Trigonal Nb4Mo3Ru2 from first principles

The starting structure is a calculated one from the Alexandria database (agm005630755).

VASP relaxed the cell in r2SCAN, with PBE PAW potentials (Nb_sv, Mo_sv, Ru_pv), a 450 eV cutoff, Gaussian smearing of 0.1 eV. A copy was also relaxed with PBEsol (Quantum ESPRESSO) and the machine-learned potential PET-OMat-S.

Computing times, on virtual CPUs of a shared Intel Xeon server
Method | k-points | One run
r2SCAN (VASP) | 9×9×4 | not given
r2SCAN (GPAW) | 9×9×4 | 2.7 min on 8 CPUs
PBEsol (Quantum ESPRESSO) | 9×9×4 | not given
r2SCAN+rVV10 (VASP) | 9×9×4 | not given
MS-PBEl (VASP) | 9×9×4 | not given
PET-OMat-S | n/a | under 1 s on 1 CPU
One run is the wall time to compute the 9-atom cell from scratch, at fixed geometry with those k-points, plus any analysis of its bands, orbitals and charges, which differs between methods.

The density of states is a broadened average over interpolated bands, and can be 20% or more from the value at the Fermi level itself.

Property | Method and value
Formation energy (eV/atom) | r2SCAN gives −0.190, PBEsol gives −0.149, PET-OMat-S gives −0.137
Volume per atom (Å³) | r2SCAN gives 16.17, PBEsol gives 15.78, PET-OMat-S gives 16.43
Bulk modulus (GPa) | PET-OMat-S gives 225
Density of states at E_F (states/eV per atom) | r2SCAN gives 0.63, PBEsol gives 0.66

It has no band gap in r2SCAN, and the states at the Fermi level are mainly Nb d, Mo d and Ru d.

At 0 K, PET-OMat-S finds no imaginary vibration in a supercell of 72 atoms.

data_Nb4Mo3Ru2
_symmetry_space_group_name_H-M 'P-3m1'
_symmetry_Int_Tables_number 164
_cell_length_a 4.499
_cell_length_b 4.499
_cell_length_c 8.305
_cell_angle_alpha 90
_cell_angle_beta 90
_cell_angle_gamma 120
loop_
_atom_site_label
_atom_site_fract_x
_atom_site_fract_y
_atom_site_fract_z
Nb1 0 0 0.3299
Nb2 0.3333 0.6667 0.1093
Mo1 0 0 0
Mo2 0.3333 0.6667 0.4471
Ru1 0.6667 0.3333 0.2213